Crystal record: Hf3Zr2TiCu6 (Cmm2)

Hf3Zr2TiCu6 was built from HfZrAg2 (P4mm) by replacing 33.3% of the Zr by Ti in an ordered pattern, then replacing Ag by Cu.

Method
r2SCAN: meta-GGA DFT (our DFT code), gave the structure
HSE06: hybrid DFT (our DFT code), relaxed for itself
PBEsol: plane-wave DFT (our DFT code), relaxed for itself
PET-MAD-S 1.6: machine-learned potential, relaxed for itself

Computing times, on virtual CPUs of a shared AMD EPYC server
Method | k-points | One run
r2SCAN (our DFT code) | 7×5×7 | 3 min on 1 CPU
r2SCAN (VASP) | 7×5×7 | not given
PBEsol (our DFT code) | 7×5×7 | 2.1 min on 1 CPU
r2SCAN+D3(BJ) (our DFT code) | 7×5×7 | 1.9 min on 1 CPU
HSE06 (our DFT code) | 7×5×7 | 93 s on 12 CPUs
PET-MAD-S 1.6 | n/a | under 1 s on 1 CPU
One run is the wall time to compute the 12-atom cell from scratch, at fixed geometry with those k-points, plus any analysis of its bands, orbitals and charges, which differs between methods.

HSE06 tends to make a metal's bands too wide and its moments too large, so a GGA is often nearer to measurement. The density of states is a broadened average over interpolated bands, and can be 20% or more from the value at the Fermi level itself.

Structure
The crystal is orthorhombic (Cmm2). Its primitive cell in extended XYZ format, in Å:
12
Lattice="-3.2431 -3.2431 0 0 0 -6.2513 3.2553 -6.4984 0" pbc="T T T"
Ti -1.622 -1.622 -4.409
Zr -1.641 -4.845 -4.345
Zr 1.653 -4.896 -4.345
Cu 0 0 -2.85
Cu -0.035 -3.208 -2.842
Cu 0.047 -6.533 -2.842
Cu -1.622 -1.622 -1.682
Cu -1.592 -4.895 -1.585
Cu 1.604 -4.847 -1.585
Hf 0 0 -0.085
Hf -0.022 -3.221 -0.081
Hf 0.034 -6.52 -0.081

Properties
Formation energy (eV/atom): r2SCAN gives −0.133, HSE06 gives −0.124, PBEsol gives −0.138, PET-MAD-S 1.6 gives −0.137
Volume per atom (Å³): r2SCAN gives 16.48, HSE06 gives 16.79, PBEsol gives 16.10, PET-MAD-S 1.6 gives 16.51
Bulk modulus (GPa): PET-MAD-S 1.6 gives 115
Density of states within 0.4 eV of E_F (states/eV per atom): r2SCAN gives 0.54, HSE06 gives 0.45, PBEsol gives 0.56

It has no band gap in r2SCAN. It has none in HSE06 either.

Stability
At 0 K, PET-MAD-S 1.6 finds no imaginary vibration in a supercell of 48 atoms.